Crystal record: Ti2TaNbNi2Ga10 (I4/mmm)

Ti2TaNbNi2Ga10 was built from TiTaRuAl5 (P4/mmm; itself made from TiTaAl6 by substitution) by replacing 50% of the Ta by Nb in an ordered pattern, then replacing Ru by Ni, then replacing Al by Ga.

The geometry is from PBEsol (our DFT code, 420 eV cutoff) under symmetry constraints. Single-point runs followed with the hybrid HSE06 (our DFT code). Values from the machine-learned potential SevenNet-l3i5 follow a separate relaxation.

Computing times, on virtual CPUs of a shared AMD EPYC server
Method | k-points | One run
PBEsol (our DFT code) | 6×6×6 | 59 s on 1 CPU
r2SCAN (GPAW) | 6×6×6 | not given
HSE06 (our DFT code) | 6×6×6 | 65 s on 12 CPUs
SevenNet-l3i5 | n/a | under 1 s on 1 CPU
One run is the wall time to compute the 16-atom cell from scratch, at fixed geometry with those k-points, plus any analysis of its bands, orbitals and charges, which differs between methods.

The properties listed below are for a state with no moment on Ni. HSE06 tends to make a metal's bands too wide and its moments too large, so a GGA is often nearer to measurement. The density of states is a broadened average over interpolated bands, and can be 20% or more from the value at the Fermi level itself.

The crystal is tetragonal (I4/mmm). Its primitive cell in extended XYZ format, in Å:
16
Lattice="-3.7462 3.7462 0 -3.7462 -3.7462 0 3.7462 0 8.5366" pbc="T T T"
Ga -1.873 -1.873 0
Ga -1.873 1.873 0
Ga -3.746 -1.824 2.233
Ga -3.746 1.824 2.233
Ga 1.824 0 6.304
Ga -1.824 0 6.304
Ga -5.57 0 2.233
Ga -1.922 0 2.233
Ga 0 1.824 6.304
Ga 0 -1.824 6.304
Ti -1.873 -1.873 4.268
Ti -1.873 1.873 4.268
Ni 0 0 3.701
Ni -3.746 0 4.836
Nb 0 0 0
Ta -3.746 0 0

Formation energy (eV/atom): PBEsol gives −0.264, SevenNet-l3i5 gives −0.253
Volume per atom (Å³): PBEsol gives 14.98, SevenNet-l3i5 gives 15.57
Bulk modulus (GPa): PBEsol gives 123, SevenNet-l3i5 gives 118
Density of states within 0.4 eV of E_F (states/eV per atom): PBEsol gives 0.70, HSE06 gives 0.51

It has no band gap in PBEsol. It has none in HSE06 either.

At 0 K, PBEsol finds no imaginary vibration at the zone centre, though SevenNet-l3i5 finds it unstable, with imaginary vibration in a supercell of 64 atoms (down to 62i cm⁻¹).